Computed properties of Sn3GeS4Se4 (P2/m)

The starting structure is that of SnSe2 (P-3m1), with 1/2 of the Se replaced by S and 1/4 of the Sn replaced by Ge in one ordered arrangement.

We optimised the atoms and lattice with plane-wave r2SCAN+D3(BJ) in VASP, keeping the symmetry. We then ran G0W0@r2SCAN (VASP) on the result. For comparison we relaxed it with rev-vdW-DF2 (VASP).

Computing times, on virtual CPUs of a shared AMD EPYC server
Method | k-points | One run
r2SCAN+D3(BJ) (VASP) | 5×9×3 | not given
r2SCAN+D3(BJ) (GPAW) | 5×9×3 | 10 min on 8 CPUs
rev-vdW-DF2 (VASP) | 5×9×3 | not given
r2SCAN+rVV10 (VASP) | 5×9×3 | not given
TASK (VASP) | 5×9×3 | not given
HSE06+D3(BJ) (VASP) | 3×5×2 | not given
G0W0@r2SCAN (VASP) | 2×4×1 | not given
evGW0@r2SCAN (VASP) | 2×4×1 | not given
One run is the wall time to compute the 12-atom cell from scratch, at fixed geometry with those k-points, plus any analysis of its bands, orbitals and charges, which differs between methods.

The G0W0@r2SCAN k-mesh misses a band edge, which was reached by a step of 0.13 eV along the r2SCAN+D3(BJ) bands. The formation energy's elemental references include the S8 molecule.

The crystal is monoclinic, P2/m (No. 10), with a = 6.115 Å, b = 3.685 Å, c = 12.740 Å, β = 90.7°. Its sites are S 2m (0.233, 0, 0.5896), 2n (0.777, 1/2, 0.1590); Ge 1b (0, 1/2, 0); Se 2n (0.271, 1/2, 0.3357), 2m (0.252, 0, 0.0734); Sn 2m (0.008, 0, 0.2467), 1f (0, 1/2, 1/2).

Property | Method and value
Band gap (eV) | r2SCAN+D3(BJ) gives 0.80, G0W0@r2SCAN gives 1.38, rev-vdW-DF2 gives 0.37
Formation energy (eV/atom) | r2SCAN+D3(BJ) gives −0.432, rev-vdW-DF2 gives −0.362
Volume per atom (Å³) | r2SCAN+D3(BJ) gives 23.92, rev-vdW-DF2 gives 23.94
Harmonic-mean hole mass (m_e) | r2SCAN+D3(BJ) gives 0.56, rev-vdW-DF2 gives 1.07

In r2SCAN+D3(BJ) the gap is indirect; the valence edge is mainly Se p; the conduction edge is mainly Se p, Ge s and S p. The self-consistent evGW0@r2SCAN in the program VASP gives a band gap of 1.43 eV.

At 0 K, the machine-learned potential PET-MAD-S 1.6+D3(BJ) finds no imaginary vibration in a supercell of 48 atoms.